Relaxed structures: PbSn4SeTe4

Films of PbSn4SeTe4 with (100) faces were cut to different thicknesses. Each has the bulk's composition, and bare surfaces. The in-plane lattice was held at the bulk's, and all atoms relaxed.

The (100) surface of PbSn4SeTe4 (I4mm), 4.5 Å film, relaxed in PBE:
20
Lattice="32.1214 0 0 0 4.5183 0 0 0 15.2588" pbc="T T F"
Sn 9.671 2.259 5.865
Te 6.278 2.259 6.101
Te 12.769 2.259 6.083
Pb 16.2 2.259 6.533
Te 19.397 2.259 6.596
Sn 3.226 2.259 6.722
Te 31.894 2.259 6.737
Sn 28.825 2.259 7.218
Sn 22.792 2.259 7.263
Se 9.555 0 7.523
Se 25.616 2.259 7.736
Sn 6.731 0 7.996
Sn 12.764 0 8.041
Te 15.833 0 8.522
Sn 19.287 0 8.536
Pb 0.139 0 8.726
Te 3.336 0 8.663
Te 22.339 0 9.158
Te 28.83 0 9.176
Sn 25.732 0 9.394

The (100) surface of PbSn4SeTe4 (I4mm), 6.8 Å film, relaxed in PBE:
30
Lattice="32.1214 0 0 0 4.5183 0 0 0 17.5176" pbc="T T F"
Te 6.272 2.259 6.544
Pb 16.313 2.259 6.539
Te 31.892 2.259 6.46
Sn 3.503 2.259 6.637
Te 12.583 2.259 6.565
Te 19.165 2.259 6.562
Sn 22.903 2.259 6.637
Sn 29.128 2.259 6.628
Se 25.463 2.259 6.788
Sn 9.816 2.259 6.853
Te 3.223 0 8.759
Sn 6.451 0 8.759
Se 9.596 0 8.759
Sn 12.768 0 8.759
Te 15.952 0 8.759
Sn 19.176 0 8.759
Te 22.384 0 8.759
Sn 25.556 0 8.759
Te 28.769 0 8.759
Pb 32.053 0 8.759
Sn 9.816 2.259 10.665
Se 25.463 2.259 10.729
Sn 3.503 2.259 10.881
Sn 22.903 2.259 10.88
Sn 29.128 2.259 10.89
Te 6.272 2.259 10.973
Te 12.583 2.259 10.953
Pb 16.313 2.259 10.979
Te 19.165 2.259 10.956
Te 31.892 2.259 11.058

The (100) surface of PbSn4SeTe4 (I4mm), 9.0 Å film, relaxed in PBE:
40
Lattice="32.1214 0 0 0 4.5183 0 0 0 19.7764" pbc="T T F"
Te 6.306 2.259 6.169
Te 12.745 2.259 6.271
Te 31.904 2.259 6.33
Sn 9.713 2.259 6.486
Te 19.326 2.259 6.475
Sn 3.319 2.259 6.625
Pb 16.214 2.259 6.589
Sn 28.941 2.259 6.826
Sn 22.82 2.259 6.988
Se 25.588 2.259 7.209
Sn 6.567 0 8.153
Se 9.542 0 8.192
Sn 12.8 0 8.266
Pb 0.044 0 8.39
Sn 19.306 0 8.451
Te 3.263 0 8.602
Te 15.903 0 8.62
Te 28.829 0 8.821
Te 22.386 0 8.931
Sn 25.697 0 8.924
Te 6.326 2.259 10.845
Sn 9.636 2.259 10.853
Te 12.769 2.259 10.955
Te 19.324 2.259 11.174
Te 31.964 2.259 11.156
Sn 3.245 2.259 11.326
Pb 16.105 2.259 11.386
Sn 28.861 2.259 11.51
Sn 22.628 2.259 11.624
Se 25.603 2.259 11.584
Se 9.527 0 12.567
Sn 6.76 0 12.788
Sn 12.88 0 12.951
Pb 0.153 0 13.187
Sn 19.38 0 13.151
Te 3.265 0 13.301
Sn 25.774 0 13.291
Te 15.844 0 13.446
Te 28.805 0 13.506
Te 22.367 0 13.607
